Relaxed structures: Hf3ZrTi2N6

One point defect at a time was put into Hf3ZrTi2N6: N vacancy (next to 3 Hf, 1 Ti and 2 Zr); Ti vacancy; Ti-on-Hf antisite (site 1 of 2). The perfect cell has 24 atoms. Its lattice was held, and the atoms relaxed.

A neutral N vacancy (next to 3 Hf, 1 Ti and 2 Zr) in Hf3ZrTi2N6 (P-1), 24-atom cell, relaxed in r2SCAN:
23
Lattice="-1.8017 -3.1511 5.1381 1.8056 -3.1534 -5.1382 8.1756 1.5711 0.0213" pbc="T T T"
N 5.398 -1.577 -3.817
Ti 3.992 -3.13 -3.376
N 2.463 -1.567 -2.962
Hf 0.896 -3.153 -2.541
N 7.513 -3.172 -2.126
Ti 6.053 -1.585 -1.725
N 4.573 -3.157 -1.308
Hf 3.055 -4.736 -0.865
Hf 3.064 -1.574 -0.868
N 1.57 -3.156 -0.405
N 1.576 -0.002 -0.422
Zr 0.009 -4.713 0.005
Zr 0.009 -1.591 0.008
N 6.6 -1.58 0.431
Hf 5.11 -3.146 0.883
Hf 5.114 -0.01 0.882
N 3.627 -1.577 1.324
Ti 2.155 -3.182 1.76
N 0.666 -1.589 2.176
Hf 7.243 -1.58 2.586
N 5.707 -3.142 3.013
Ti 4.204 -1.572 3.33
N 2.769 -3.151 3.824

A neutral N vacancy (next to 3 Hf, 1 Ti and 2 Zr) in Hf3ZrTi2N6 (P-1), 24-atom cell, relaxed in PBEsol:
23
Lattice="-1.7903 -3.1309 5.1035 1.7939 -3.1323 -5.1031 8.124 1.5612 0.0213" pbc="T T T"
N 5.362 -1.566 -3.779
Ti 3.961 -3.115 -3.357
N 2.452 -1.563 -2.952
Hf 0.895 -3.132 -2.512
N 7.459 -3.147 -2.109
Ti 6.017 -1.572 -1.706
N 4.556 -3.139 -1.306
Hf 3.037 -4.705 -0.856
Hf 3.047 -1.563 -0.861
N 1.553 -3.136 -0.395
N 1.558 -0.003 -0.406
Zr 0.015 -4.677 0.004
Zr 0.017 -1.588 0.006
N 6.563 -1.57 0.421
Hf 5.071 -3.12 0.877
Hf 5.076 -0.014 0.876
N 3.597 -1.566 1.322
Ti 2.134 -3.154 1.742
N 0.664 -1.572 2.151
Hf 7.2 -1.57 2.571
N 5.665 -3.124 2.996
Ti 4.176 -1.563 3.3
N 2.763 -3.127 3.79

A neutral Ti vacancy in Hf3ZrTi2N6 (P-1), 24-atom cell, relaxed in r2SCAN:
23
Lattice="-1.8017 -3.1511 5.1381 1.8056 -3.1534 -5.1382 8.1756 1.5711 0.0213" pbc="T T T"
N 8.426 -1.605 -4.694
Hf 0.955 -3.151 -2.576
N 7.523 -3.136 -2.128
N 7.519 -0.026 -2.112
Ti 5.986 -1.597 -1.75
N 4.603 -3.155 -1.22
Hf 3.066 -4.723 -0.88
Hf 3.066 -1.584 -0.878
N 1.583 -3.151 -0.421
Zr 0.048 -4.74 0.031
Zr 0.038 -1.563 0.035
N 6.625 -1.557 0.426
Hf 5.193 -3.163 0.886
Hf 5.04 -0.001 0.914
N 3.664 -4.656 1.307
N 3.664 -1.656 1.306
Ti 2.207 -3.155 1.738
N 0.566 -4.655 2.183
N 0.564 -1.648 2.182
Hf 7.21 -1.576 2.583
Ti 4.172 -1.563 3.385
N 2.766 -3.155 3.838
N -0.267 -3.153 4.61

A neutral Ti vacancy in Hf3ZrTi2N6 (P-1), 24-atom cell, relaxed in PBEsol:
23
Lattice="-1.7903 -3.1309 5.1035 1.7939 -3.1323 -5.1031 8.124 1.5612 0.0213" pbc="T T T"
N 8.373 -1.593 -4.672
Hf 0.949 -3.131 -2.557
N 7.465 -3.115 -2.109
N 7.464 -0.024 -2.094
Ti 5.958 -1.589 -1.729
N 4.578 -3.134 -1.227
Hf 3.047 -4.693 -0.869
Hf 3.047 -1.573 -0.869
N 1.57 -3.13 -0.405
Zr 0.044 -4.709 0.027
Zr 0.035 -1.554 0.029
N 6.582 -1.548 0.413
Hf 5.155 -3.142 0.884
Hf 5.013 -0.001 0.902
N 3.626 -4.63 1.312
N 3.626 -1.64 1.31
Ti 2.18 -3.133 1.723
N 0.579 -4.627 2.163
N 0.579 -1.637 2.161
Hf 7.164 -1.565 2.562
Ti 4.153 -1.549 3.369
N 2.759 -3.134 3.797
N -0.263 -3.133 4.591

A neutral Ti-on-Hf antisite (site 1 of 2) in Hf3ZrTi2N6 (P-1), 24-atom cell, relaxed in r2SCAN:
24
Lattice="-1.8017 -3.1511 5.1381 1.8056 -3.1534 -5.1382 8.1756 1.5711 0.0213" pbc="T T T"
N 5.409 -1.581 -3.815
Ti 3.962 -3.145 -3.375
N 2.473 -1.58 -2.954
Hf 0.914 -3.14 -2.562
N 7.53 -3.159 -2.145
Ti 5.968 -1.577 -1.723
N 4.554 -3.138 -1.303
N 4.549 -0.02 -1.301
Hf 3.062 -4.729 -0.863
Ti 3.039 -1.576 -0.89
N 1.597 -3.139 -0.42
N 1.593 -0.014 -0.418
Zr 0.006 -4.729 0.003
Zr 0.032 -1.575 -0.002
N 6.609 -4.734 0.439
N 6.61 -1.579 0.437
Hf 5.1 -3.14 0.864
Hf 5.105 -0.019 0.866
N 3.591 -1.577 1.308
Ti 2.16 -3.163 1.763
N 0.654 -1.574 2.166
Hf -0.874 -3.166 2.58
N 5.722 -3.155 2.994
Ti 4.238 -1.584 3.426

A neutral Ti-on-Hf antisite (site 1 of 2) in Hf3ZrTi2N6 (P-1), 24-atom cell, relaxed in PBEsol:
24
Lattice="-1.7903 -3.1309 5.1035 1.7939 -3.1323 -5.1031 8.124 1.5612 0.0213" pbc="T T T"
N 5.364 -1.57 -3.776
Ti 3.933 -3.128 -3.358
N 2.466 -1.569 -2.931
Hf 0.908 -3.121 -2.544
N 7.471 -3.137 -2.122
Ti 5.944 -1.568 -1.708
N 4.527 -3.11 -1.305
Hf 3.044 -4.699 -0.854
Ti 3.023 -1.567 -0.875
N 1.589 -3.112 -0.407
N 1.586 -0.021 -0.406
Zr 0.011 -4.698 0.005
Zr 0.027 -1.565 -0.002
N 6.57 -4.702 0.426
N 6.572 -1.57 0.424
Hf 5.069 -3.12 0.857
Hf 5.072 -0.017 0.859
N 3.559 -1.567 1.303
Ti 2.142 -3.138 1.744
N 0.661 -1.564 2.145
Hf -0.873 -3.142 2.562
N 5.675 -3.134 2.979
Ti 4.208 -1.571 3.4
N 2.734 -3.156 3.8
